Crystal record: Mg2PCl (R3m)

The starting structure is that of ZnSe (F-43m), with Se replaced by equal parts of P and Cl and Zn replaced by Mg in one ordered arrangement.

VASP relaxed the cell in PBEsol, with PBE PAW potentials (Mg, P, Cl), a 450 eV cutoff, Gaussian smearing of 0.02 eV. That geometry also served for G0W0@PBEsol (VASP) and r2SCAN (GPAW). A copy was also relaxed with the machine-learned potential MACE-MPA-0.

Computing times, on virtual CPUs of a shared server
Method | k-points | One run
PBEsol (VASP) | 8×8×8 | not given
r2SCAN (GPAW) | 8×8×8 | 5.8 min on 2 CPUs
HSE06 (VASP) | 4×4×4 | not given
G0W0@PBEsol (VASP) | 4×4×4 | not given
MACE-MPA-0 | n/a | under 1 s on 1 CPU
One run is the wall time to compute the 4-atom cell from scratch, at fixed geometry with those k-points, plus any analysis of its bands, orbitals and charges, which differs between methods.

The G0W0@PBEsol gap is rough, as its k-mesh is coarse. The formation energy's elemental references include orthorhombic P.

The crystal is trigonal (R3m). Its primitive cell in extended XYZ format, in Å:
4
Lattice="-4.2351 0 0 2.1175 -3.6677 0 2.1175 1.2226 6.3875" pbc="T T T"
Mg 0 -2.445 6.014
Mg 2.118 -1.223 3.377
P 2.118 -1.223 5.755
Cl 0 0 2.419

At 0 K, PBEsol finds no imaginary vibration at the zone centre, though MACE-MPA-0 finds a vibration that is very soft or unstable.

Property | Method and value
Band gap (eV) | PBEsol gives 0.17, G0W0@PBEsol gives 1.16, r2SCAN gives 0.68
Formation energy (eV/atom) | PBEsol gives −0.828, MACE-MPA-0 gives −0.884
Volume per atom (Å³) | PBEsol gives 24.80, MACE-MPA-0 gives 25.40
Bulk modulus (GPa) | PBEsol gives 33, MACE-MPA-0 gives 31
Shear modulus (GPa) | PBEsol gives 11, MACE-MPA-0 gives 9
Debye temperature from elasticity (K) | PBEsol gives 277, MACE-MPA-0 gives 244
Highest TO phonon at Γ (cm⁻¹) | PBEsol gives 395, MACE-MPA-0 gives 376

The PBEsol gap is so narrow that the bands may be crossed or inverted.